Relaxed structures: SrMoO4

In SrMoO4, one Mo atom in 4 was replaced by Cr, Ni or Pd. All runs used one cell of 24 atoms, in which the atoms and the lattice relaxed.

Cr substituting for Mo in SrMoO4 (I41/a), 1 in 4, relaxed in HSE06:
24
Lattice="2.6874 2.6868 -6.0649 -2.6874 -2.6868 -6.0649 -5.3767 5.3754 0" pbc="T T T"
O -1.397 0.697 -10.077
O -3.867 4.712 -10.004
Sr -5.376 2.688 -9.077
Cr -2.689 5.375 -9.088
O -2.027 4.197 -8.171
O -3.35 6.552 -8.171
O -1.99 -1.291 -8.136
O -3.386 1.292 -8.136
O -0.691 1.289 -7.059
O -4.699 4.057 -6.993
Mo -5.362 0.001 -6.065
Mo -0.014 -0.001 -6.065
Sr -8.045 2.677 -6.065
Sr -2.707 2.7 -6.065
O -1.332 -0.675 -5.126
O -4.044 0.676 -5.126
O -1.278 4.68 -5.083
O -4.099 6.07 -5.083
O -1.291 1.99 -4.012
O -4.198 3.351 -3.939
Sr -2.688 0 -3.053
Mo 0 2.687 -3.041
O -1.997 1.398 -0.994
O -3.366 4.006 -0.928

Cr substituting for Mo in SrMoO4 (I41/a), 1 in 4, relaxed in PBEsol:
24
Lattice="2.6691 2.6677 -5.9918 -2.6691 -2.6677 -5.9918 -5.3393 5.3365 0" pbc="T T T"
O -1.381 0.723 -9.978
O -3.849 4.647 -9.907
Sr -5.339 2.669 -8.972
Cr -2.67 5.336 -8.979
O -1.946 -1.289 -8.016
O -3.393 1.289 -8.016
O -1.981 4.158 -8.049
O -3.359 6.515 -8.049
O -0.72 1.29 -6.994
O -4.642 4.019 -6.929
Mo -5.32 0.001 -5.991
Mo -0.018 0 -5.991
Sr -2.686 2.685 -5.992
O -1.336 -0.701 -5.045
O -4.003 0.702 -5.045
O -1.274 4.618 -4.999
O -4.066 6.054 -4.999
O -1.289 1.945 -3.987
O -4.16 3.358 -3.915
Sr -2.669 0 -3.012
Mo 0 2.668 -3.005
O -1.949 1.378 -1.002
O -3.367 3.986 -0.937
Sr -5.323 5.32 -0.001

Cr substituting for Mo in SrMoO4 (I41/a), 1 in 4, relaxed in r2SCAN:
24
Lattice="2.6838 2.6824 -6.0296 -2.6838 -2.6824 -6.0296 -5.3688 5.3661 0" pbc="T T T"
O -1.393 0.718 -10.033
O -3.865 4.682 -9.961
Sr -5.368 2.683 -9.028
Cr -2.685 5.366 -9.036
O -1.966 -1.291 -8.074
O -3.402 1.292 -8.074
O -2.002 4.186 -8.109
O -3.367 6.546 -8.109
O -0.715 1.292 -7.03
O -4.675 4.047 -6.967
Mo -5.35 0.002 -6.029
Mo -0.018 -0.001 -6.029
Sr -2.701 2.7 -6.03
O -1.336 -0.697 -5.083
O -4.032 0.698 -5.083
O -1.277 4.653 -5.039
O -4.093 6.078 -5.039
O -1.291 1.965 -4.004
O -4.188 3.367 -3.932
Sr -2.684 0 -3.031
Mo 0 2.683 -3.023
O -1.969 1.391 -1
O -3.378 4.002 -0.937
Sr -5.352 5.349 0

Cr substituting for Mo in SrMoO4 (I41/a), 1 in 4, relaxed in r2SCAN+rVV10:
24
Lattice="2.6703 2.6685 -5.9891 -2.6703 -2.6685 -5.9891 -5.3415 5.338 0" pbc="T T T"
O -1.386 0.726 -9.973
O -3.846 4.646 -9.902
Sr -5.341 2.669 -8.969
Cr -2.671 5.338 -8.976
O -1.944 -1.285 -8.012
O -3.397 1.286 -8.012
O -1.98 4.164 -8.048
O -3.362 6.512 -8.048
O -0.725 1.287 -6.989
O -4.643 4.025 -6.926
Mo -5.32 0.002 -5.988
Mo -0.021 -0.001 -5.988
Sr -2.686 2.689 -5.99
Sr -2.656 7.986 -5.99
O -1.333 -0.706 -5.043
O -4.008 0.707 -5.043
O -1.269 4.618 -4.998
O -4.073 6.057 -4.998
O -1.285 1.943 -3.984
O -4.167 3.361 -3.913
Sr -2.671 0 -3.009
Mo 0 2.669 -3.003
O -1.946 1.382 -1
O -3.37 3.982 -0.937

Ni substituting for Mo in SrMoO4 (I41/a), 1 in 4, spin-polarized, relaxed in HSE06:
24
Lattice="2.6997 2.7018 -6.0853 -2.6997 -2.7018 -6.0853 -5.4119 5.4161 0" pbc="T T T"
O -1.434 0.717 -10.128
O -4.16 4.782 -9.812
Sr -5.409 2.711 -9.024
O -2.075 3.964 -8.44
O -1.994 -1.266 -8.147
O -3.411 1.272 -8.147
O -0.602 1.273 -7.107
O -4.654 4.069 -6.951
Mo -5.405 0.034 -6.079
Sr -2.655 2.717 -6.096
Sr 2.649 2.693 -6.096
Mo -5.412 5.388 -6.079
O -1.355 -0.715 -5.205
O -4.051 0.721 -5.205
O -1.269 4.754 -5.056
O -4.149 6.072 -5.056
O -1.272 1.991 -4.042
O -3.958 3.342 -3.727
Sr -2.703 0.003 -3.142
Mo -0.003 2.705 -3.053
Ni -5.409 2.711 -3.044
O -6.043 4.16 -2.355
O -2.104 1.435 -1.022
O -3.464 4.055 -0.865

Ni substituting for Mo in SrMoO4 (I41/a), 1 in 4, spin-polarized, relaxed in PBEsol:
24
Lattice="2.6818 2.6813 -5.965 -2.6818 -2.6813 -5.965 -5.3683 5.3672 0" pbc="T T T"
O -1.416 0.746 -9.949
O -4.023 4.663 -9.765
Sr -5.367 2.685 -8.897
Ni -2.685 5.366 -8.945
O -1.982 4.03 -8.123
O -3.389 6.702 -8.123
O -1.94 -1.268 -7.964
O -3.426 1.27 -7.964
O -0.695 1.284 -6.976
O -4.624 4.047 -6.872
Mo -5.356 0.009 -5.961
Mo -0.01 -0.007 -5.961
Sr -2.676 2.692 -5.968
Sr 2.673 2.673 -5.968
O -1.332 -0.728 -5.039
O -4.034 0.73 -5.039
O -1.277 4.649 -4.964
O -4.094 6.083 -4.964
O -1.268 1.937 -3.984
O -4.029 3.388 -3.8
Sr -2.683 0.001 -3.03
Mo -0.001 2.682 -2.991
O -1.989 1.399 -1.011
O -3.428 4.004 -0.907

Ni substituting for Mo in SrMoO4 (I41/a), 1 in 4, spin-polarized, relaxed in r2SCAN:
24
Lattice="2.695 2.6956 -6.0204 -2.695 -2.6956 -6.0204 -5.3968 5.398 0" pbc="T T T"
O -1.428 0.74 -10.033
O -4.075 4.723 -9.814
Sr -5.395 2.701 -8.966
O -2.028 4.022 -8.245
O -3.372 6.77 -8.245
O -1.961 -1.268 -8.044
O -3.432 1.272 -8.044
O -0.671 1.289 -7.035
O -4.652 4.074 -6.92
Mo -5.383 0.013 -6.015
Mo -0.01 -0.009 -6.015
Sr -2.681 2.71 -6.024
Sr 2.677 2.684 -6.024
O -1.34 -0.724 -5.103
O -4.053 0.727 -5.103
O -1.278 4.696 -5.009
O -4.122 6.097 -5.009
O -1.27 1.959 -4.012
O -4.021 3.374 -3.794
Sr -2.697 0.002 -3.071
Ni -5.395 2.701 -3.01
Mo -0.002 2.697 -3.018
O -2.028 1.41 -1.015
O -3.443 4.023 -0.899

Ni substituting for Mo in SrMoO4 (I41/a), 1 in 4, spin-polarized, relaxed in r2SCAN+rVV10:
24
Lattice="2.6826 2.6823 -5.975 -2.6826 -2.6823 -5.975 -5.3719 5.3714 0" pbc="T T T"
O -1.424 0.751 -9.965
O -4.054 4.695 -9.755
Sr -5.37 2.687 -8.901
O -2.012 4.006 -8.171
O -3.363 6.734 -8.171
O -1.938 -1.261 -7.974
O -3.43 1.264 -7.974
O -0.683 1.287 -6.988
O -4.623 4.057 -6.876
Mo -5.355 0.01 -5.97
Mo -0.013 -0.007 -5.97
Sr -2.669 2.7 -5.978
Sr 2.666 2.668 -5.978
O -1.335 -0.731 -5.057
O -4.033 0.735 -5.057
O -1.273 4.662 -4.964
O -4.103 6.078 -4.964
O -1.262 1.935 -3.99
O -4.004 3.362 -3.78
Sr -2.684 0.002 -3.044
Ni -5.37 2.687 -2.989
Mo -0.002 2.684 -2.995
O -2.003 1.399 -1.013
O -3.435 4 -0.901

Pd substituting for Mo in SrMoO4 (I41/a), 1 in 4, relaxed in HSE06:
24
Lattice="2.7039 2.7055 -6.0624 -2.7039 -2.7055 -6.0624 -5.4098 5.4131 0" pbc="T T T"
O -1.423 0.718 -10.07
O -3.984 4.632 -10.07
Sr -5.409 2.707 -9.052
Pd -2.705 5.413 -9.083
O -1.989 -1.28 -8.127
O -3.42 1.281 -8.127
O -1.919 4.132 -8.105
O -3.492 6.693 -8.105
O -0.704 1.289 -7.039
O -4.685 4.118 -7.01
Sr -2.692 -2.682 -6.062
Sr -2.717 2.683 -6.062
Mo -5.395 5.42 -6.064
Mo -0.016 5.405 -6.064
O -1.289 -0.699 -5.116
O -4.12 0.7 -5.116
O -1.293 4.684 -5.086
O -4.118 6.141 -5.086
O -1.282 1.989 -4.008
O -4.131 3.487 -4.008
Sr -2.704 0.001 -3.074
Mo -0.001 2.706 -3.038
O -2.001 1.418 -0.976
O -3.429 4.002 -0.948

Pd substituting for Mo in SrMoO4 (I41/a), 1 in 4, relaxed in PBEsol:
24
Lattice="2.6866 2.6878 -5.9782 -2.6866 -2.6878 -5.9782 -5.3737 5.3763 0" pbc="T T T"
O -1.405 0.74 -9.955
O -3.954 4.549 -9.966
Pd -2.687 5.376 -8.96
Sr -5.374 2.688 -8.928
O -1.95 -1.28 -7.993
O -3.423 1.281 -7.993
O -1.85 4.118 -7.95
O -3.524 6.634 -7.95
O -0.724 1.284 -6.968
O -4.628 4.069 -6.928
Sr -2.68 -2.669 -5.979
Sr -2.694 2.67 -5.979
Mo -5.357 5.378 -5.98
Mo -0.017 5.374 -5.98
O -1.295 -0.72 -5.03
O -4.078 0.72 -5.03
O -1.29 4.627 -4.988
O -4.084 6.125 -4.988
O -1.282 1.948 -3.977
O -4.107 3.515 -3.988
Sr -2.687 0 -3.03
Mo 0 2.688 -2.998
O -1.963 1.404 -0.99
O -3.432 3.996 -0.95

Pd substituting for Mo in SrMoO4 (I41/a), 1 in 4, relaxed in r2SCAN:
24
Lattice="2.7002 2.7025 -6.019 -2.7002 -2.7025 -6.019 -5.4024 5.407 0" pbc="T T T"
O -1.419 0.738 -10.014
O -3.975 4.593 -10.024
Sr -5.402 2.704 -8.989
Pd -2.702 5.406 -9.019
O -1.966 -1.28 -8.054
O -3.436 1.281 -8.054
O -1.882 4.131 -8.021
O -3.521 6.682 -8.021
O -0.721 1.289 -7.004
O -4.658 4.107 -6.974
Sr -2.692 -2.682 -6.019
Sr -2.71 2.683 -6.019
Mo -5.386 5.412 -6.02
Mo -0.018 5.401 -6.02
O -1.292 -0.718 -5.068
O -4.11 0.719 -5.068
O -1.294 4.66 -5.031
O -4.109 6.153 -5.031
O -1.283 1.965 -3.995
O -4.128 3.518 -4.005
Sr -2.701 0.001 -3.05
Mo -0.001 2.703 -3.017
O -1.98 1.415 -0.985
O -3.446 4.003 -0.955

Pd substituting for Mo in SrMoO4 (I41/a), 1 in 4, relaxed in r2SCAN+rVV10:
24
Lattice="2.687 2.6894 -5.9726 -2.687 -2.6894 -5.9726 -5.377 5.3819 0" pbc="T T T"
O -3.953 4.559 -9.957
O -1.412 0.747 -9.945
Sr -5.376 2.692 -8.921
Pd -2.689 5.381 -8.948
O -1.944 -1.273 -7.984
O -3.432 1.275 -7.984
O -1.858 4.117 -7.947
O -3.52 6.646 -7.947
O -0.73 1.284 -6.958
O -4.624 4.087 -6.928
Sr -2.679 -2.67 -5.972
Sr -2.697 2.671 -5.972
Mo -5.36 5.387 -5.975
Mo -0.018 5.376 -5.975
O -1.286 -0.726 -5.023
O -4.089 0.727 -5.023
O -1.289 4.626 -4.984
O -4.089 6.136 -4.984
O -1.276 1.943 -3.972
O -4.112 3.513 -3.984
Sr -2.688 0.001 -3.026
Mo -0.001 2.69 -2.994
O -1.958 1.407 -0.986
O -3.441 3.985 -0.955
